Relaxed structures: Ti3Co3SiGe2

The Ge and Si atoms of Ti3Co3SiGe2 were arranged in different patterns on the sites that they share. All patterns used one cell of 18 atoms with 6 of these sites, and the atoms and the lattice relaxed.

Ti3Co3SiGe2 (P-62m), P-62m order with 67% unlike pairs, spin-polarized, relaxed in PBE:
{"group": "P-62m", "cell": {"a": 6.167, "c": 3.682}, "sites": [["Co", "3f", 0, 0.763, 0], ["Ge", "2c", "1/3", "2/3", 0], ["Si", "1b", 0, 0, 0.5], ["Ti", "3g", 0, 0.4231, 0.5]]}
